Relaxed structures from a DFT study of interstitial F in WSe2 (P63/mmc)

They can include metastable forms and reference structures, such as a clean host or a free molecule. Learned potentials proposed many of the starting structures, and made any amorphous part.

A periodic cell (FSe36W18, charge -1), relaxed in r2SCAN+rVV10:
55
Lattice="9.9001 0 0 4.95 8.5737 0 0 0 13.1509" pbc="T T T"
F 14.839 8.559 0.011
Se 1.673 0.971 1.691
Se 4.955 0.971 1.697
Se 8.234 0.969 1.692
Se 3.312 3.815 1.697
Se 6.594 3.813 1.697
Se 9.905 3.813 1.676
Se 4.95 6.651 1.695
Se 8.25 6.679 1.674
Se 11.555 6.676 1.677
W 9.897 1.901 3.337
W 8.249 4.766 3.339
W 11.545 4.763 3.34
W 6.593 7.624 3.337
W 9.895 7.621 3.339
W 13.198 7.622 3.339
W 3.3 1.91 3.369
W 6.595 1.912 3.37
W 4.949 4.756 3.373
Se 4.954 0.947 5.017
Se 1.647 0.954 5.005
Se 8.26 0.955 5.005
Se 3.291 3.822 5.02
Se 6.619 3.824 5.02
Se 9.902 3.816 4.997
Se 4.954 6.682 5.005
Se 8.252 6.676 4.997
Se 11.55 6.674 4.998
Se 3.3 1.901 8.145
Se 6.598 1.9 8.146
Se 9.896 1.89 8.139
Se 11.557 4.749 8.123
Se 4.948 4.76 8.147
Se 8.234 4.75 8.125
Se 6.589 7.618 8.14
Se 9.895 7.628 8.124
Se 13.204 7.619 8.138
W 8.255 0.949 9.808
W 1.653 0.952 9.805
W 4.955 0.954 9.803
W 3.305 3.811 9.803
W 6.602 3.809 9.805
W 9.901 3.816 9.774
W 4.952 6.673 9.809
W 8.257 6.663 9.775
W 11.548 6.664 9.773
Se 9.899 1.921 11.449
Se 8.255 4.761 11.447
Se 11.538 4.761 11.446
Se 9.897 7.604 11.446
Se 3.296 1.899 11.466
Se 6.599 1.897 11.469
Se 4.946 4.76 11.468
Se 6.618 7.606 11.451
Se 13.172 7.602 11.451

A periodic cell (FSe36W18, charge +1), relaxed in r2SCAN+rVV10:
55
Lattice="9.9001 0 0 4.95 8.5737 0 0 0 13.1509" pbc="T T T"
Se 1.637 0.949 1.744
Se 4.966 0.952 1.737
Se 8.252 0.958 1.71
Se 3.306 3.825 1.736
Se 6.6 3.812 1.71
Se 9.907 3.81 1.71
Se 4.955 6.671 1.709
Se 8.252 6.679 1.709
Se 11.551 6.672 1.709
W 3.298 1.903 3.384
W 6.603 1.903 3.381
W 9.891 1.903 3.382
W 4.951 4.766 3.379
W 8.249 4.763 3.364
W 11.547 4.766 3.377
W 6.595 7.614 3.382
W 9.901 7.617 3.379
W 13.198 7.619 3.369
Se 8.251 0.948 5.037
Se 1.651 0.954 5.043
Se 4.954 0.954 5.04
Se 3.303 3.817 5.039
Se 6.61 3.817 5.031
Se 9.899 3.818 5.031
Se 4.947 6.673 5.037
Se 8.254 6.665 5.032
Se 11.557 6.673 5.035
Se 6.629 1.919 8.129
Se 9.868 1.911 8.124
Se 4.979 4.781 8.127
Se 11.521 4.785 8.12
Se 6.589 7.589 8.121
Se 9.907 7.585 8.119
Se 3.307 1.909 8.208
Se 8.256 4.767 8.193
Se 13.192 7.614 8.19
W 1.536 0.885 9.779
W 5.081 0.872 9.788
W 8.253 0.988 9.828
W 6.584 3.802 9.829
W 9.936 3.795 9.826
W 3.297 3.969 9.789
W 11.516 6.649 9.828
W 4.982 6.654 9.828
W 8.253 6.711 9.825
Se 3.305 1.908 11.069
Se 6.61 1.904 11.505
Se 9.894 1.897 11.502
Se 4.958 4.771 11.508
Se 8.257 4.767 11.469
Se 11.537 4.773 11.517
Se 6.59 7.616 11.502
Se 9.905 7.602 11.515
Se 13.193 7.614 11.473
F 3.232 1.848 12.863

A periodic cell (FSe76W38, charge -1), relaxed in r2SCAN+rVV10:
115
Lattice="-11.5501 -8.5737 0 -13.2001 5.7158 0 -6.6001 0 -13.1509" pbc="T T T"
F -6.603 -0.004 -13.148
Se -16.481 -7.608 -11.49
Se -24.752 -4.761 -11.518
Se -21.449 -4.77 -11.508
Se -18.151 -4.771 -11.514
Se -14.851 -4.77 -11.511
Se -26.408 -1.898 -11.509
Se -23.101 -1.903 -11.518
Se -19.8 -1.904 -11.517
Se -16.503 -1.905 -11.522
Se -13.197 -1.901 -11.52
Se -9.889 -1.897 -11.513
Se -24.747 0.958 -11.516
Se -21.442 0.961 -11.509
Se -18.157 0.964 -11.51
Se -14.853 0.958 -11.521
Se -11.539 0.959 -11.511
Se -8.27 0.966 -11.488
Se -19.799 3.79 -11.487
Se -16.507 3.82 -11.513
W -26.399 -3.808 -9.85
W -23.1 -3.807 -9.852
W -19.799 -3.807 -9.85
W -16.5 -3.807 -9.853
W -13.2 -3.805 -9.853
W -21.452 -0.95 -9.851
W -14.851 -0.95 -9.859
W -24.749 -0.949 -9.851
W -18.148 -0.949 -9.853
W -11.549 -0.949 -9.852
W -16.499 1.909 -9.851
W -13.2 1.905 -9.854
W -18.15 -6.67 -9.843
W -14.841 -6.66 -9.824
W -8.246 -0.947 -9.841
W -23.099 1.909 -9.849
W -19.799 1.897 -9.822
W -9.909 1.914 -9.822
W -18.152 4.768 -9.841
Se -16.499 -7.617 -8.171
Se -18.149 -4.757 -8.186
Se -11.551 -4.758 -8.189
Se -21.451 -4.745 -8.177
Se -14.849 -4.746 -8.179
Se -26.387 -1.908 -8.177
Se -23.101 -1.903 -8.188
Se -19.798 -1.901 -8.19
Se -16.499 -1.902 -8.192
Se -13.202 -1.901 -8.193
Se -9.903 -1.903 -8.184
Se -21.461 0.946 -8.176
Se -18.137 0.947 -8.177
Se -11.563 0.949 -8.177
Se -14.85 0.953 -8.193
Se -8.25 0.957 -8.17
Se -19.799 3.813 -8.17
Se -16.495 3.812 -8.184
Se -13.201 3.809 -8.191
Se -18.15 -6.668 -4.961
Se -14.856 -6.671 -4.967
Se -11.552 -6.671 -4.981
Se -23.101 -3.816 -4.981
Se -19.788 -3.807 -4.974
Se -16.501 -3.811 -4.958
Se -13.214 -3.806 -4.974
Se -9.89 -3.805 -4.974
Se -21.448 -0.956 -4.967
Se -18.149 -0.958 -4.958
Se -14.852 -0.956 -4.958
Se -11.553 -0.958 -4.96
Se -8.25 -0.956 -4.962
Se -4.964 -0.951 -4.974
Se -19.8 1.899 -4.962
Se -16.502 1.887 -4.972
Se -13.202 1.898 -4.965
Se -9.9 1.886 -4.974
Se -14.852 4.758 -4.98
W -13.199 -7.627 -3.31
W -21.442 -4.772 -3.328
W -18.151 -4.764 -3.297
W -14.852 -4.768 -3.3
W -11.551 -4.756 -3.329
W -8.252 -4.768 -3.301
W -23.105 -1.911 -3.31
W -19.802 -1.909 -3.299
W -16.5 -1.909 -3.291
W -13.203 -1.91 -3.297
W -9.899 -1.908 -3.299
W -6.602 -1.909 -3.3
W -18.15 0.947 -3.298
W -14.851 0.949 -3.298
W -11.552 0.949 -3.3
W -8.251 0.949 -3.299
W -4.952 0.949 -3.301
W -16.51 3.801 -3.328
W -13.201 3.811 -3.309
Se -11.553 -6.649 -1.664
Se -23.081 -3.824 -1.663
Se -14.87 4.749 -1.662
Se -14.843 -6.678 -1.638
Se -19.812 -3.817 -1.64
Se -16.498 -3.817 -1.629
Se -13.194 -3.822 -1.641
Se -9.909 -3.819 -1.642
Se -6.603 -3.817 -1.635
Se -21.462 -0.961 -1.639
Se -18.154 -0.957 -1.631
Se -14.848 -0.954 -1.628
Se -11.552 -0.955 -1.634
Se -8.25 -0.956 -1.632
Se -4.942 -0.96 -1.642
Se -16.5 1.912 -1.64
Se -13.2 1.912 -1.637
Se -9.903 1.911 -1.642
Se -6.599 1.902 -1.633

A periodic cell (FSe36W18, charge -1), relaxed in HSE06:
55
Lattice="9.9001 0 0 4.95 8.5737 0 0 0 13.1509" pbc="T T T"
F 14.839 8.559 0.011
Se 1.673 0.971 1.7
Se 4.954 0.97 1.706
Se 8.233 0.968 1.701
Se 3.311 3.814 1.706
Se 6.594 3.813 1.706
Se 9.904 3.812 1.687
Se 4.949 6.649 1.704
Se 8.248 6.678 1.685
Se 11.554 6.676 1.688
W 9.898 1.901 3.337
W 8.249 4.766 3.339
W 11.546 4.764 3.34
W 6.593 7.625 3.337
W 9.896 7.622 3.339
W 13.199 7.623 3.339
W 3.301 1.911 3.369
W 6.595 1.913 3.37
W 4.95 4.756 3.373
Se 4.953 0.946 5.008
Se 1.646 0.954 4.996
Se 8.259 0.955 4.996
Se 3.289 3.822 5.011
Se 6.618 3.824 5.011
Se 9.901 3.815 4.986
Se 4.953 6.681 4.996
Se 8.251 6.675 4.986
Se 11.549 6.673 4.987
Se 9.897 1.892 8.148
Se 11.559 4.75 8.133
Se 8.234 4.751 8.134
Se 6.59 7.619 8.149
Se 9.896 7.629 8.134
Se 13.205 7.62 8.147
Se 3.3 1.902 8.156
Se 6.6 1.9 8.158
Se 4.949 4.761 8.158
W 8.255 0.948 9.808
W 1.651 0.951 9.805
W 4.954 0.953 9.803
W 3.304 3.811 9.803
W 6.601 3.809 9.805
W 9.901 3.816 9.774
W 4.952 6.673 9.809
W 8.256 6.663 9.775
W 11.547 6.663 9.773
Se 9.9 1.922 11.44
Se 8.256 4.762 11.438
Se 11.54 4.761 11.437
Se 6.62 7.606 11.442
Se 9.898 7.605 11.437
Se 13.173 7.603 11.443
Se 3.297 1.899 11.455
Se 6.601 1.897 11.457
Se 4.947 4.761 11.457

A periodic cell (FSe36W18, net moment 1 μB), relaxed in HSE06:
55
Lattice="9.9001 0 0 4.95 8.5737 0 0 0 13.1509" pbc="T T T"
F 14.842 8.564 0.007
Se 1.669 0.965 1.706
Se 4.955 0.965 1.711
Se 8.238 0.963 1.708
Se 3.31 3.814 1.711
Se 6.598 3.812 1.71
Se 9.904 3.81 1.692
Se 4.951 6.658 1.71
Se 8.249 6.676 1.692
Se 11.556 6.674 1.693
W 9.898 1.897 3.342
W 8.251 4.766 3.343
W 11.543 4.765 3.343
W 6.59 7.627 3.342
W 9.895 7.617 3.343
W 13.201 7.624 3.344
W 3.302 1.91 3.369
W 6.592 1.912 3.371
W 4.949 4.757 3.373
Se 4.952 0.948 5.006
Se 1.647 0.957 4.999
Se 8.257 0.958 4.998
Se 3.291 3.825 5.008
Se 6.615 3.825 5.009
Se 9.902 3.816 4.986
Se 4.952 6.682 4.999
Se 8.25 6.676 4.987
Se 11.549 6.674 4.988
Se 9.898 1.892 8.146
Se 8.236 4.749 8.136
Se 11.559 4.749 8.136
Se 6.593 7.616 8.146
Se 9.897 7.626 8.137
Se 13.203 7.617 8.144
Se 3.3 1.9 8.156
Se 6.6 1.897 8.157
Se 4.948 4.758 8.157
W 1.649 0.95 9.8
W 8.259 0.947 9.802
W 4.955 0.957 9.8
W 3.307 3.809 9.801
W 6.599 3.808 9.801
W 9.901 3.817 9.772
W 4.952 6.676 9.802
W 8.258 6.663 9.774
W 11.547 6.664 9.773
Se 9.898 1.916 11.434
Se 8.252 4.762 11.434
Se 11.54 4.761 11.433
Se 6.613 7.611 11.435
Se 9.896 7.61 11.433
Se 13.18 7.608 11.437
Se 3.295 1.9 11.451
Se 6.601 1.898 11.452
Se 4.946 4.764 11.452

A periodic cell (FSe36W18, charge +1), relaxed in HSE06:
55
Lattice="9.9001 0 0 4.95 8.5737 0 0 0 13.1509" pbc="T T T"
Se 1.637 0.947 1.746
Se 4.966 0.95 1.742
Se 8.254 0.958 1.723
Se 3.304 3.826 1.742
Se 6.599 3.812 1.722
Se 9.905 3.81 1.721
Se 4.955 6.671 1.723
Se 8.251 6.677 1.721
Se 11.551 6.671 1.719
W 3.296 1.901 3.375
W 6.601 1.902 3.376
W 9.89 1.903 3.378
W 4.948 4.764 3.375
W 8.247 4.762 3.364
W 11.545 4.764 3.374
W 6.593 7.613 3.378
W 9.899 7.615 3.375
W 13.196 7.617 3.366
Se 8.251 0.949 5.019
Se 1.651 0.955 5.023
Se 4.954 0.955 5.022
Se 3.303 3.814 5.021
Se 6.608 3.817 5.016
Se 9.899 3.818 5.019
Se 4.947 6.672 5.019
Se 8.254 6.666 5.019
Se 11.557 6.673 5.018
Se 6.632 1.916 8.142
Se 9.866 1.911 8.141
Se 4.977 4.784 8.141
Se 11.519 4.786 8.137
Se 6.588 7.588 8.139
Se 9.906 7.582 8.137
Se 8.252 4.765 8.209
Se 13.192 7.614 8.205
Se 3.307 1.909 8.251
W 1.534 0.884 9.79
W 5.088 0.872 9.797
W 8.255 0.989 9.829
W 6.582 3.801 9.832
W 9.937 3.794 9.829
W 3.299 3.974 9.798
W 11.517 6.649 9.83
W 4.984 6.654 9.829
W 8.254 6.713 9.828
Se 3.305 1.908 11.076
Se 6.617 1.902 11.499
Se 9.889 1.897 11.494
Se 4.959 4.776 11.501
Se 8.256 4.766 11.456
Se 11.532 4.777 11.506
Se 6.588 7.612 11.494
Se 9.905 7.598 11.505
Se 13.195 7.614 11.46
F 3.259 1.87 12.821

A periodic cell (FSe36W18, charge -1), relaxed in DD-RSH-CAM:
55
Lattice="9.9001 0 0 4.95 8.5737 0 0 0 13.1509" pbc="T T T"
F 14.841 8.563 0.009
Se 1.676 0.972 1.693
Se 4.954 0.969 1.696
Se 8.231 0.969 1.695
Se 3.311 3.814 1.696
Se 6.594 3.812 1.697
Se 9.903 3.813 1.677
Se 4.95 6.65 1.697
Se 8.249 6.677 1.677
Se 11.554 6.676 1.678
W 9.898 1.9 3.33
W 8.248 4.765 3.334
W 11.546 4.763 3.334
W 6.593 7.625 3.33
W 9.896 7.621 3.334
W 13.199 7.623 3.333
W 3.301 1.91 3.363
W 6.594 1.911 3.364
W 4.949 4.758 3.365
Se 4.953 0.946 5.006
Se 1.647 0.955 4.994
Se 8.259 0.955 4.994
Se 3.291 3.823 5.007
Se 6.616 3.823 5.007
Se 9.902 3.814 4.983
Se 4.953 6.682 4.994
Se 8.251 6.675 4.983
Se 11.55 6.673 4.984
Se 8.235 4.751 8.138
Se 11.558 4.75 8.137
Se 6.59 7.619 8.15
Se 9.896 7.628 8.137
Se 13.203 7.619 8.149
Se 3.3 1.901 8.159
Se 6.599 1.899 8.16
Se 9.897 1.892 8.15
Se 4.948 4.76 8.161
W 8.256 0.948 9.813
W 1.652 0.951 9.811
W 4.954 0.952 9.809
W 3.304 3.811 9.809
W 6.602 3.809 9.81
W 9.901 3.816 9.78
W 4.951 6.674 9.814
W 8.256 6.663 9.781
W 11.548 6.664 9.78
Se 9.9 1.924 11.447
Se 8.255 4.762 11.448
Se 11.539 4.761 11.448
Se 6.62 7.605 11.449
Se 9.897 7.605 11.448
Se 3.297 1.899 11.466
Se 6.6 1.897 11.467
Se 4.947 4.761 11.467
Se 13.172 7.601 11.45

A periodic cell (FSe36W18, net moment 1 μB), relaxed in DD-RSH-CAM:
55
Lattice="9.9001 0 0 4.95 8.5737 0 0 0 13.1509" pbc="T T T"
F 14.843 8.566 0.005
Se 1.672 0.968 1.699
Se 4.955 0.966 1.701
Se 8.235 0.965 1.701
Se 3.311 3.814 1.7
Se 6.597 3.812 1.701
Se 9.904 3.811 1.682
Se 4.952 6.655 1.702
Se 8.249 6.676 1.682
Se 11.555 6.675 1.682
W 9.897 1.898 3.336
W 8.25 4.765 3.338
W 11.543 4.764 3.338
W 6.591 7.626 3.336
W 9.895 7.618 3.338
W 13.2 7.624 3.338
W 3.301 1.909 3.365
W 6.593 1.911 3.366
W 4.949 4.758 3.367
Se 4.953 0.948 5.005
Se 1.647 0.957 4.997
Se 8.258 0.958 4.996
Se 3.291 3.825 5.005
Se 6.615 3.825 5.006
Se 9.902 3.816 4.984
Se 4.953 6.682 4.996
Se 8.251 6.676 4.985
Se 11.55 6.674 4.985
Se 9.897 1.892 8.148
Se 8.236 4.749 8.138
Se 11.558 4.749 8.139
Se 6.592 7.616 8.148
Se 9.897 7.626 8.139
Se 13.202 7.616 8.146
Se 3.3 1.899 8.159
Se 6.599 1.897 8.159
Se 4.947 4.758 8.16
W 8.258 0.947 9.808
W 1.65 0.95 9.806
W 4.954 0.956 9.806
W 3.306 3.81 9.806
W 6.6 3.809 9.806
W 9.901 3.816 9.778
W 4.952 6.676 9.808
W 8.257 6.663 9.778
W 11.548 6.665 9.778
Se 9.898 1.919 11.442
Se 8.253 4.762 11.444
Se 11.54 4.761 11.444
Se 6.615 7.608 11.443
Se 9.895 7.609 11.443
Se 13.177 7.606 11.445
Se 3.295 1.899 11.462
Se 6.6 1.898 11.462
Se 4.946 4.763 11.462

A periodic cell (FSe36W18, charge +1), relaxed in DD-RSH-CAM:
55
Lattice="9.9001 0 0 4.95 8.5737 0 0 0 13.1509" pbc="T T T"
Se 1.64 0.949 1.732
Se 4.965 0.951 1.728
Se 8.254 0.958 1.712
Se 3.304 3.824 1.729
Se 6.599 3.812 1.711
Se 9.905 3.811 1.71
Se 4.955 6.672 1.712
Se 8.251 6.677 1.71
Se 11.552 6.671 1.708
W 3.296 1.901 3.369
W 6.6 1.901 3.369
W 9.891 1.902 3.37
W 4.947 4.763 3.368
W 8.247 4.761 3.357
W 11.545 4.763 3.367
W 6.594 7.614 3.371
W 9.898 7.616 3.367
W 13.195 7.617 3.36
Se 8.251 0.949 5.016
Se 1.651 0.955 5.02
Se 4.954 0.956 5.019
Se 3.303 3.814 5.019
Se 6.607 3.817 5.013
Se 9.899 3.817 5.016
Se 4.947 6.672 5.017
Se 8.254 6.666 5.016
Se 11.557 6.673 5.015
Se 6.631 1.916 8.144
Se 9.866 1.91 8.143
Se 4.976 4.783 8.143
Se 11.519 4.785 8.139
Se 6.586 7.588 8.142
Se 9.906 7.582 8.139
Se 8.252 4.765 8.211
Se 13.191 7.614 8.207
Se 3.307 1.909 8.26
W 1.533 0.884 9.8
W 5.088 0.872 9.808
W 8.255 0.988 9.836
W 6.582 3.801 9.839
W 9.938 3.794 9.835
W 3.299 3.974 9.809
W 11.516 6.649 9.837
W 4.983 6.654 9.836
W 8.254 6.714 9.835
Se 3.305 1.908 11.09
Se 6.619 1.902 11.513
Se 9.887 1.896 11.506
Se 4.96 4.778 11.514
Se 8.256 4.767 11.466
Se 11.53 4.779 11.52
Se 6.586 7.61 11.507
Se 9.906 7.595 11.519
Se 13.194 7.614 11.47
F 3.266 1.876 12.798
